Relaxed structures: Ba2SrAg

Films of Ba2SrAg with (11-20) faces were cut to different thicknesses. Each has the bulk's composition, and bare surfaces. The in-plane lattice was held at the bulk's, and all atoms relaxed.

Ba2SrAg (R3m), relaxed in r2SCAN+D3(BJ)-ATM (our DFT code):
{"group": "R3m", "cell": {"a": 4.578, "c": 34.113}, "sites": [["Ag", "3a", 0, 0, 0.7256], ["Ba", "3a", 0, 0, 0.0007], ["Ba", "3a", 0, 0, 0.2191], ["Sr", "3a", 0, 0, 0.4449]]}

Ba2SrAg (R3m), relaxed in LDA (SIESTA):
{"group": "R3m", "cell": {"a": 4.204, "c": 32.481}, "sites": [["Ag", "3a", 0, 0, 0.7247], ["Ba", "3a", 0, 0, 0.2209], ["Ba", "3a", 0, 0, 0.9943], ["Sr", "3a", 0, 0, 0.4505]]}

The (11-20) surface of Ba2SrAg (R3m), 6.8 Å film, relaxed in r2SCAN (our DFT code):
12
Lattice="11.7549 0.045 0 -1.8452 7.7854 0 0 0 17.5169" pbc="T T F"
Ag 8.238 6.069 6.288
Ba 10.819 3.958 6.492
Ba 3.504 2.192 6.6
Sr 7.719 0.428 6.695
Ag 9.238 2.254 8.758
Sr 6.922 4.415 8.758
Ba 2.538 6.067 8.758
Ba 9.741 7.731 8.758
Sr 7.719 0.428 10.822
Ba 3.504 2.192 10.917
Ba 10.819 3.958 11.025
Ag 8.238 6.069 11.229

The (11-20) surface of Ba2SrAg (R3m), 6.8 Å film, relaxed in PBEsol (our DFT code):
12
Lattice="11.3079 -0.0001 0 -1.8043 7.6129 0 0 0 17.5169" pbc="T T F"
Ag 7.888 5.895 6.3
Ba -0.841 3.896 6.533
Sr 7.42 0.453 6.728
Ba 3.278 1.993 6.681
Ag 8.929 2.235 8.758
Sr 6.604 4.304 8.758
Ba 2.481 5.865 8.758
Ba 9.327 7.494 8.758
Sr 7.42 0.453 10.789
Ba 3.278 1.993 10.836
Ba -0.841 3.896 10.984
Ag 7.888 5.895 11.217

The (11-20) surface of Ba2SrAg (R3m), 6.8 Å film, relaxed in r2SCAN+D3(BJ)-ATM (our DFT code):
12
Lattice="11.6719 0.0497 0 -1.8288 7.7163 0 0 0 17.5169" pbc="T T F"
Ag 8.176 6.011 6.29
Ba -0.909 3.884 6.481
Ba 3.478 2.173 6.595
Sr 7.655 0.432 6.692
Ag 9.183 2.246 8.758
Sr 6.86 4.373 8.758
Ba 2.525 6.016 8.758
Ba 9.683 7.665 8.758
Sr 7.655 0.432 10.825
Ba 3.478 2.173 10.922
Ba -0.909 3.884 11.036
Ag 8.176 6.011 11.227

The (11-20) surface of Ba2SrAg (R3m), 6.8 Å film, relaxed in LDA (SIESTA):
12
Lattice="11.0954 0.1355 0 -1.6791 7.0846 0 0 0 17.5169" pbc="T T F"
Ag 7.654 5.301 6.321
Ba -0.491 3.84 6.555
Sr 7.365 0.731 6.784
Ba 3.143 1.632 6.763
Ag 8.873 2.596 8.758
Sr 6.195 4.072 8.758
Ba 2.667 5.519 8.758
Ba 9.105 6.976 8.758
Sr 7.365 0.731 10.733
Ba 3.143 1.632 10.754
Ba -0.491 3.84 10.962
Ag 7.654 5.301 11.196

The (11-20) surface of Ba2SrAg (R3m), 9.0 Å film, relaxed in r2SCAN (our DFT code):
16
Lattice="11.7549 0.045 0 -1.8452 7.7854 0 0 0 19.7754" pbc="T T F"
Ag 8.231 6.083 6.226
Ba 3.534 2.254 6.384
Ba 10.784 3.923 6.482
Sr 7.669 0.369 6.832
Ba 9.836 7.816 8.597
Sr 6.892 4.375 8.653
Ag 9.235 2.229 8.805
Ba 2.539 6.054 8.941
Ba 3.462 2.161 10.834
Ag 8.312 6.122 10.97
Sr 7.814 0.483 11.122
Ba 10.759 3.924 11.178
Sr 6.746 4.262 12.944
Ba 9.861 7.815 13.293
Ba 2.611 6.147 13.391
Ag 9.154 2.19 13.549

The (11-20) surface of Ba2SrAg (R3m), 9.0 Å film, relaxed in PBEsol (our DFT code):
16
Lattice="11.3079 -0.0001 0 -1.8043 7.6129 0 0 0 19.7754" pbc="T T F"
Ag 7.897 5.884 6.267
Ba 3.383 2.209 6.522
Ba 10.397 3.785 6.525
Sr 7.357 0.334 6.833
Ba 9.452 7.575 8.615
Sr 6.594 4.273 8.694
Ag 8.887 2.146 8.802
Ba 2.396 5.914 8.954
Ba 3.298 2.107 10.821
Ag 7.985 5.953 10.974
Sr 7.496 0.467 11.081
Ba 10.354 3.768 11.16
Sr 6.455 4.141 12.942
Ba 2.481 6.015 13.253
Ba 9.495 7.591 13.25
Ag 8.799 2.078 13.508

The (11-20) surface of Ba2SrAg (R3m), 9.0 Å film, relaxed in r2SCAN+D3(BJ)-ATM (our DFT code):
16
Lattice="11.6719 0.0497 0 -1.8288 7.7163 0 0 0 19.7754" pbc="T T F"
Ag 8.175 6.034 6.234
Ba 3.511 2.242 6.381
Ba 10.718 3.889 6.476
Sr 7.599 0.368 6.835
Ba 9.787 7.753 8.6
Sr 6.834 4.34 8.659
Ag 9.173 2.214 8.809
Ba 2.522 5.997 8.949
Ba 3.436 2.139 10.826
Ag 8.259 6.072 10.966
Sr 7.748 0.482 11.117
Ba 10.702 3.895 11.175
Sr 6.685 4.226 12.941
Ba 9.804 7.747 13.299
Ba 2.596 6.101 13.394
Ag 9.09 2.176 13.541
